TiPdRhGa (I-4m2)

This crystal was built from TiIrRhGa (I-4m2) by replacing Ir by Pd.

How was it computed?
We optimised the atoms and lattice with plane-wave r2SCAN, keeping the symmetry. For comparison we relaxed it with the hybrid HSE06.

Computing times, on virtual CPUs of a shared Intel Xeon server
Method | k-points | One run
r2SCAN | 13×13×13 | 2.8 min on 1 CPU
r2SCAN+SOC | 13×13×13 | 3.3 min on 1 CPU
HSE06 | 12×12×12 | 70 s on 8 CPUs
One run is the wall time to compute the 4-atom cell from scratch, at fixed geometry with those k-points, plus any analysis of its bands, orbitals and charges, which differs between methods.

The plasma energy is the unscreened one, from the bands' slopes on the Fermi surface, which was sampled on a fine grid of its own, and not on the k-mesh. It is not the plasmon's energy, which is shifted by transitions between bands. Among metals that have been measured, Drude fits to optical data mostly come within 10% of such values for simple and noble metals. They are up to about 40% lower for transition metals and their compounds, and lower still for strongly correlated ones. The mean over directions is a root mean square, and can be far from the value in any one direction: here the values in the basal plane and along c differ by a factor of up to 1.7. The product ρλ of resistivity and mean free path follows from the Fermi surface alone, which was sampled on a fine grid of its own, and not on the k-mesh. It assumes one mean free path λ for all electrons, and gives neither ρ nor λ by itself. The smaller it is, the less resistivity a thin film's or wire's surfaces add. As a guide to real films it is rough: among metals that have been measured, fits to resistivity against thickness match it for some, and are larger for most, at times tenfold. The mean over directions is a harmonic one, and can be far from the value in any one direction: here the values in the basal plane and along c differ by a factor of up to 2.9. HSE06 tends to make a metal's bands too wide and its moments too large, so a GGA is often nearer to measurement.

Where are the atoms?
The crystal is tetragonal (I-4m2). Its primitive cell in POSCAR format:
TiPdRhGa
1.0
-1.992 1.992 3.6224
1.992 -1.992 3.6224
1.992 1.992 -3.6224
Ti Ga Rh Pd
1 1 1 1
Direct
0 0 0
0.5 0.5 0
0.25 0.75 0.5
0.75 0.25 0.5

What does the calculation predict?
Property | r2SCAN | HSE06
Formation energy (eV/atom) | −0.817 | −0.967
Volume per atom (Å³) | 14.37 | 14.29
Drude plasma energy (mean over directions), in eV | 2.02 | n/a
Resistivity times mean free path, ρλ (mean over directions), in 10⁻¹⁶ Ω m² | 43.3 | n/a

It has no band gap in r2SCAN. It has none in HSE06 either.

What is known of its stability?
At 0 K, r2SCAN finds no imaginary vibration in a supercell of 500 atoms.